Relaxed structures: TiC2O6

The amount of B in TiC2O6 was varied, by putting it in place of one C atom in cells of 36 and 18 atoms. In each cell the atoms and the lattice relaxed.

TiC2O6 (P21/c), relaxed in r2SCAN (doubtful: it relaxed to a cell whose proportions differ from the given one's by over 8%):
{"group": "P2_1/c", "cell": {"a": 4.716, "b": 8.043, "c": 6.386, "beta": 120.27}, "sites": [["C", "4e", 0.3691, 0.1931, 0.7997], ["O", "4e", 0.2079, 0.0739, 0.8241], ["O", "4e", 0.2391, 0.1616, 0.2461], ["O", "4e", 0.3499, 0.6708, 0.6752], ["Ti", "2a", 0, 0, 0]]}

TiC2O6 (P21/c), relaxed in r2SCAN+D3(BJ) (doubtful: it relaxed to a cell whose proportions differ from the given one's by over 8%):
{"group": "P2_1/c", "cell": {"a": 4.692, "b": 8.039, "c": 6.181, "beta": 119.66}, "sites": [["C", "4e", 0.3695, 0.19, 0.7935], ["O", "4e", 0.2074, 0.0684, 0.8131], ["O", "4e", 0.2399, 0.1645, 0.2456], ["O", "4e", 0.3485, 0.6701, 0.6817], ["Ti", "2a", 0, 0, 0]]}

TiC2O6 (P21/c), relaxed in r2SCANh (doubtful: it relaxed to a cell whose proportions differ from the given one's by over 8%):
{"group": "P2_1/c", "cell": {"a": 4.705, "b": 8.019, "c": 6.388, "beta": 120.36}, "sites": [["C", "4e", 0.3668, 0.1913, 0.7976], ["O", "4e", 0.2067, 0.0726, 0.8235], ["O", "4e", 0.2368, 0.1635, 0.2428], ["O", "4e", 0.3524, 0.6686, 0.6775], ["Ti", "2a", 0, 0, 0]]}

B substituting for C in TiC2O6 (P21/c), 25% B, spin-polarized, relaxed in HSE06 (doubtful: two programs disagree under PBEsol):
18
Lattice="-4.8176 -0.0424 0.444 -1.6898 0.146 -5.8819 -0.0559 -8.0257 0.2277" pbc="T T T"
O -5.324 -1.244 -4.521
O -3.199 -0.543 -4.514
C -4.109 -1.429 -4.4
O -3.586 -2.554 -4.123
O -6.078 -6.675 -3.792
O -1.838 -4.562 -3.746
C -5.754 -5.464 -3.568
O -4.531 -5.127 -3.633
Ti -3.25 -4.087 -2.544
O -2.068 -2.719 -1.759
C -0.833 -2.445 -1.692
O -4.755 -3.301 -1.642
O -2.909 -5.344 -1.379
O -0.486 -1.323 -1.208
B -2.5 -6.5 -0.755
O -1.204 -6.717 -0.494
O -3.441 -7.425 -0.419
Ti -4.797 -7.949 0.574

B substituting for C in TiC2O6 (P21/c), 25% B, spin-polarized, relaxed in PBEsol (doubtful: two programs disagree under PBEsol):
18
Lattice="-4.8437 -0.0143 0.4557 -1.6683 0.0937 -5.6093 -0.0153 -8.1182 0.1259" pbc="T T T"
O -3.091 -0.53 -4.289
C -3.982 -1.413 -4.107
O -5.218 -1.127 -4.057
O -1.294 -6.695 -4.049
O -3.622 -2.63 -3.95
O -1.83 -4.566 -3.767
O -4.551 -5.175 -3.628
C -5.787 -5.482 -3.503
Ti -3.266 -4.108 -2.526
O -2.048 -2.781 -1.697
C -0.798 -2.555 -1.609
O -4.765 -3.422 -1.548
O -2.885 -5.434 -1.419
O -0.394 -1.453 -1.099
B -2.498 -6.617 -0.824
O -1.185 -6.889 -0.653
O -3.451 -7.509 -0.433
Ti -4.835 -8.065 0.548

B substituting for C in TiC2O6 (P21/c), 25% B, spin-polarized, relaxed in r2SCAN (doubtful: it relaxed to a cell whose proportions differ from the given one's by over 8%):
18
Lattice="-4.8024 -0.0106 0.3281 -1.7836 0.1212 -5.4143 -0.0027 -8.1282 0.1572" pbc="T T T"
O -3.242 -0.434 -4.059
C -4.103 -1.355 -3.963
O -1.361 -6.643 -3.881
O -3.676 -2.554 -3.871
O -5.343 -1.141 -3.944
O -1.851 -4.49 -3.715
O -4.546 -5.159 -3.621
C -5.789 -5.434 -3.514
Ti -3.296 -4.129 -2.458
O -2.135 -2.762 -1.6
O -4.836 -3.492 -1.488
C -0.883 -2.574 -1.5
O -2.877 -5.465 -1.388
O -0.451 -1.457 -1.061
B -2.423 -6.657 -0.869
O -1.102 -6.861 -0.695
O -3.329 -7.62 -0.541
Ti -4.764 -8.051 0.429

B substituting for C in TiC2O6 (P21/c), 25% B, spin-polarized, relaxed in r2SCANh (doubtful: it relaxed to a cell whose proportions differ from the given one's by over 8%):
18
Lattice="-4.7831 -0.0155 0.3192 -1.7918 0.151 -5.4568 -0.0065 -8.0907 0.2014" pbc="T T T"
C -4.176 -1.382 -4.073
O -5.402 -1.216 -4.126
O -3.292 -0.474 -4.13
O -3.655 -2.543 -3.934
O -1.332 -6.646 -3.835
O -1.844 -4.502 -3.655
O -4.519 -5.15 -3.559
C -5.756 -5.44 -3.463
Ti -3.275 -4.11 -2.425
O -2.141 -2.706 -1.624
O -4.821 -3.414 -1.511
C -0.893 -2.495 -1.546
O -2.862 -5.389 -1.305
O -0.484 -1.353 -1.167
B -2.395 -6.574 -0.786
O -1.083 -6.762 -0.576
O -3.297 -7.552 -0.496
Ti -4.722 -8.003 0.454
